Relaxed structures: Pt3Al

In Pt3Al, one Al atom in 8 was replaced by Ni or As. All runs used one cell of 32 atoms, in which the atoms and the lattice relaxed.

Pt3Al (I4/mcm), relaxed in r2SCAN-L (VASP):
{"group": "I4/mcm", "cell": {"a": 5.494, "c": 7.994}, "sites": [["Al", "4b", 0, 0.5, 0.25], ["Pt", "4a", 0, 0, 0.25], ["Pt", "8h", 0.2016, 0.2984, 0]]}

Ni substituting for Al in Pt3Al (I4/mcm), 1 in 8, spin-polarized, relaxed in PBEsol (our DFT code):
{"group": "I-4m2", "cell": {"a": 7.741, "c": 15.462}, "sites": [["Al", "2a", 0, 0, 0], ["Al", "2c", 0, 0.5, 0.25], ["Al", "2d", 0, 0.5, 0.75], ["Al", "4e", 0, 0, 0.2505], ["Al", "4f", 0, 0.5, 0.5], ["Ni", "2b", 0, 0, 0.5], ["Pt", "8g", 0.249, 0.249, 0.5], ["Pt", "8h", 0.25, 0.25, 0.25], ["Pt", "8i", 0, 0.2493, 0.6248], ["Pt", "8i", 0, 0.2497, 0.1247], ["Pt", "8i", 0, 0.2499, 0.3752], ["Pt", "8i", 0, 0.2503, 0.8753]]}

As substituting for Al in Pt3Al (I4/mcm), 1 in 8, relaxed in PBEsol (our DFT code):
{"group": "I-4m2", "cell": {"a": 7.729, "c": 15.702}, "sites": [["Al", "2a", 0, 0, 0], ["Al", "2c", 0, 0.5, 0.25], ["Al", "2d", 0, 0.5, 0.75], ["Al", "4e", 0, 0, 0.2502], ["Al", "4f", 0, 0.5, 0.0007], ["As", "2b", 0, 0, 0.5], ["Pt", "8g", 0.2464, 0.2464, 0], ["Pt", "8h", 0.2476, 0.2524, 0.75], ["Pt", "8i", 0, 0.2127, 0.6227], ["Pt", "8i", 0, 0.2145, 0.126], ["Pt", "8i", 0, 0.2857, 0.8751], ["Pt", "8i", 0, 0.2892, 0.3724]]}

As substituting for Al in Pt3Al (I4/mcm), 1 in 8, relaxed in r2SCAN-L (VASP):
{"group": "I-4m2", "cell": {"a": 7.799, "c": 15.993}, "sites": [["Al", "2a", 0, 0, 0], ["Al", "2c", 0, 0.5, 0.25], ["Al", "2d", 0, 0.5, 0.75], ["Al", "4e", 0, 0, 0.251], ["Al", "4f", 0, 0.5, 0.001], ["As", "2b", 0, 0, 0.5], ["Pt", "8g", 0.2456, 0.2456, 0], ["Pt", "8h", 0.2473, 0.2527, 0.75], ["Pt", "8i", 0, 0.2006, 0.1263], ["Pt", "8i", 0, 0.201, 0.6231], ["Pt", "8i", 0, 0.2989, 0.8753], ["Pt", "8i", 0, 0.3018, 0.3724]]}

As substituting for Al in Pt3Al (I4/mcm), 1 in 8, relaxed in r2SCAN (VASP):
{"group": "I-4m2", "cell": {"a": 7.762, "c": 15.809}, "sites": [["Al", "2a", 0, 0, 0], ["Al", "2c", 0, 0.5, 0.25], ["Al", "2d", 0, 0.5, 0.75], ["Al", "4e", 0, 0, 0.2509], ["Al", "4f", 0, 0.5, 0.0009], ["As", "2b", 0, 0, 0.5], ["Pt", "8g", 0.2456, 0.2456, 0], ["Pt", "8h", 0.2471, 0.2529, 0.75], ["Pt", "8i", 0, 0.2059, 0.6222], ["Pt", "8i", 0, 0.2068, 0.1264], ["Pt", "8i", 0, 0.293, 0.8752], ["Pt", "8i", 0, 0.2964, 0.3722]]}

As substituting for Al in Pt3Al (I4/mcm), 1 in 8, relaxed in HSE06 (our DFT code):
{"group": "I-4m2", "cell": {"a": 7.745, "c": 15.719}, "sites": [["Al", "2a", 0, 0, 0], ["Al", "2c", 0, 0.5, 0.25], ["Al", "2d", 0, 0.5, 0.75], ["Al", "4e", 0, 0, 0.2506], ["Al", "4f", 0, 0.5, 0.0009], ["As", "2b", 0, 0, 0.5], ["Pt", "8g", 0.246, 0.246, 0], ["Pt", "8h", 0.2469, 0.2531, 0.75], ["Pt", "8i", 0, 0.2064, 0.6217], ["Pt", "8i", 0, 0.2085, 0.1264], ["Pt", "8i", 0, 0.2916, 0.8753], ["Pt", "8i", 0, 0.2949, 0.3724]]}
